Relaxed structures: LaFe2Si

Films of LaFe2Si with (11-20) faces were cut to different thicknesses. Each has the bulk's composition, and bare surfaces. Indices refer to the conventional cell of the ordered crystal (R-3m). The in-plane lattice was held at the bulk's, and all atoms relaxed.

LaFe2Si (R-3m), spin-polarized, relaxed in PBEsol:
{"group": "R-3m", "cell": {"a": 4.045, "c": 15.034}, "sites": [["Fe", "6c", 0, 0, 0.1824], ["La", "3a", 0, 0, 0], ["Si", "3b", 0, 0, 0.5]]}

LaFe2Si (R-3m), spin-polarized, relaxed in r2SCAN+rVV10:
{"group": "R-3m", "cell": {"a": 4.09, "c": 15.392}, "sites": [["Fe", "6c", 0, 0, 0.1862], ["La", "3a", 0, 0, 0], ["Si", "3b", 0, 0, 0.5]]}

The (11-20) surface of LaFe2Si (R-3m), 4.0 Å film, spin-polarized, relaxed in r2SCAN:
8
Lattice="7.006 -0.0555 0 -2.1628 5.2524 0 0 0 15.0223" pbc="T T F"
Fe 4.599 0.594 6.548
Si -1.081 2.626 6.45
La 2.422 2.598 6.52
Fe 0.244 4.603 6.548
La 0 0 8.503
Fe 4.828 1.949 8.474
Fe 0.015 3.248 8.474
Si 3.503 -0.028 8.572

The (11-20) surface of LaFe2Si (R-3m), 4.0 Å film, spin-polarized, relaxed in PBEsol:
8
Lattice="6.8503 -0.0001 0 -2.0742 5.125 0 0 0 15.0223" pbc="T T F"
Si -1.037 2.562 6.44
Fe 4.466 0.609 6.599
La 2.388 2.562 6.634
Fe 0.31 4.516 6.599
La 0 0 8.389
Fe 4.772 1.954 8.423
Fe 0.004 3.171 8.423
Si 3.425 0 8.583

The (11-20) surface of LaFe2Si (R-3m), 4.0 Å film, spin-polarized, relaxed in r2SCAN+rVV10:
8
Lattice="6.9731 -0.0419 0 -2.1427 5.2251 0 0 0 15.0223" pbc="T T F"
Si -1.071 2.613 6.447
Fe 4.583 0.595 6.55
La 2.415 2.592 6.514
Fe 0.247 4.588 6.55
La 0 0 8.509
Fe 4.805 1.955 8.473
Fe 0.025 3.228 8.473
Si 3.487 -0.021 8.576

The (11-20) surface of LaFe2Si (R-3m), 6.1 Å film, spin-polarized, relaxed in r2SCAN:
12
Lattice="7.006 -0.0555 0 -2.1628 5.2524 0 0 0 17.0446" pbc="T T F"
La 2.422 2.598 6.395
Fe 4.509 0.636 6.46
Si -1.081 2.626 6.535
Fe 0.335 4.561 6.46
La 0 0 8.522
Si 3.503 -0.028 8.522
Fe 4.834 1.916 8.522
Fe 0.01 3.281 8.522
Si -1.081 2.626 10.51
Fe 4.509 0.636 10.584
La 2.422 2.598 10.65
Fe 0.335 4.561 10.584

The (11-20) surface of LaFe2Si (R-3m), 6.1 Å film, spin-polarized, relaxed in PBEsol:
12
Lattice="6.8503 -0.0001 0 -2.0742 5.125 0 0 0 17.0446" pbc="T T F"
La 2.388 2.562 6.35
Si -1.037 2.562 6.499
Fe 4.336 0.769 6.6
Fe 0.44 4.356 6.6
La 0 0 8.522
Si 3.425 0 8.522
Fe 4.711 2 8.522
Fe 0.065 3.125 8.522
Fe 4.336 0.769 10.444
Fe 0.44 4.356 10.444
Si -1.037 2.562 10.545
La 2.388 2.562 10.694

The (11-20) surface of LaFe2Si (R-3m), 6.1 Å film, spin-polarized, relaxed in r2SCAN+rVV10:
12
Lattice="6.9731 -0.0419 0 -2.1427 5.2251 0 0 0 17.0446" pbc="T T F"
La 2.415 2.592 6.4
Fe 4.495 0.636 6.466
Si -1.071 2.613 6.531
Fe 0.335 4.547 6.466
La 0 0 8.522
Si 3.487 -0.021 8.522
Fe 4.818 1.918 8.522
Fe 0.013 3.265 8.522
Si -1.071 2.613 10.514
Fe 4.495 0.636 10.579
La 2.415 2.592 10.645
Fe 0.335 4.547 10.579

The (11-20) surface of LaFe2Si (R-3m), 8.1 Å film, spin-polarized, relaxed in r2SCAN:
16
Lattice="7.006 -0.0555 0 -2.1628 5.2524 0 0 0 19.0669" pbc="T T F"
La 2.422 2.598 6.403
Fe 4.539 0.621 6.488
Si -1.081 2.626 6.48
Fe 0.304 4.576 6.488
La 0 0 8.468
Si 3.503 -0.028 8.542
Fe 4.866 1.912 8.489
Fe -0.023 3.285 8.489
Si -1.081 2.626 10.525
Fe 4.562 0.631 10.578
La 2.422 2.598 10.599
Fe 0.281 4.566 10.578
Si 3.503 -0.028 12.586
Fe 4.888 1.922 12.579
Fe -0.045 3.275 12.579
La 0 0 12.664

The (11-20) surface of LaFe2Si (R-3m), 8.1 Å film, spin-polarized, relaxed in PBEsol:
16
Lattice="6.8503 -0.0001 0 -2.0742 5.125 0 0 0 19.0669" pbc="T T F"
La 2.388 2.562 6.332
Si -1.037 2.562 6.48
Fe 4.324 0.759 6.6
Fe 0.452 4.366 6.6
La 0 0 8.39
Fe 4.788 1.923 8.529
Fe -0.011 3.202 8.529
Si 3.425 0 8.57
Fe 4.451 0.639 10.538
Si -1.037 2.562 10.497
Fe 0.325 4.485 10.538
La 2.388 2.562 10.677
Fe 4.914 1.803 12.467
Fe -0.138 3.322 12.467
Si 3.425 0 12.587
La 0 0 12.735

The (11-20) surface of LaFe2Si (R-3m), 8.1 Å film, spin-polarized, relaxed in r2SCAN+rVV10:
16
Lattice="6.9731 -0.0419 0 -2.1427 5.2251 0 0 0 19.0669" pbc="T T F"
La 2.415 2.592 6.412
Fe 4.526 0.62 6.493
Si -1.071 2.613 6.481
Fe 0.305 4.563 6.493
La 0 0 8.474
Si 3.487 -0.021 8.543
Fe 4.846 1.914 8.491
Fe -0.016 3.269 8.491
Si -1.071 2.613 10.524
Fe 4.542 0.635 10.576
La 2.415 2.592 10.593
Fe 0.288 4.548 10.576
Si 3.487 -0.021 12.586
Fe 4.863 1.929 12.574
Fe -0.032 3.254 12.574
La 0 0 12.655
